Tetragonal TiWZn6 from first principles

The starting structure is that of VZn3 (Pm-3m), with V replaced by equal parts of Ti and W in one ordered arrangement.

Method
The geometry is from LDA (VASP, 450 eV cutoff) under symmetry constraints. Values from the machine-learned potential PET-OMat-S follow a separate relaxation.

Computing times, on virtual CPUs of a shared server
Method | k-points | One run
LDA (VASP) | 9×9×5 | not given
r2SCAN (Quantum ESPRESSO) | 9×9×5 | 7.4 min on 16 CPUs
PET-OMat-S | n/a | under 1 s on 1 CPU
One run is the wall time to compute the 8-atom cell from scratch, at fixed geometry with those k-points, plus any analysis of its bands, orbitals and charges, which differs between methods.

The density of states is a broadened average over interpolated bands, and can be 20% or more from the value at the Fermi level itself.

Structure
The crystal is tetragonal (P4/mmm). Its primitive cell in POSCAR format:
TiWZn6
1.0
-3.7738 0 0
0 -3.7738 0
0 0 7.6191
Ti Zn W
1 6 1
Direct
0 0 0
0.5 0.5 0
0.5 0 0.2498
0 0.5 0.2498
0.5 0.5 0.5
0.5 0 0.7502
0 0.5 0.7502
0 0 0.5

Stability
At 0 K, LDA finds no imaginary vibration at the zone centre.

Properties
Formation energy (eV/atom): LDA gives −0.095, PET-OMat-S gives −0.054
Volume per atom (Å³): LDA gives 13.56, PET-OMat-S gives 14.71
Bulk modulus (GPa): PET-OMat-S gives 116
Density of states at E_F (states/eV per atom): LDA gives 0.35
Highest phonon at Γ (cm⁻¹): LDA gives 292, PET-OMat-S gives 263

It has no band gap in LDA, and the states at the Fermi level are mainly Ti d and Zn p.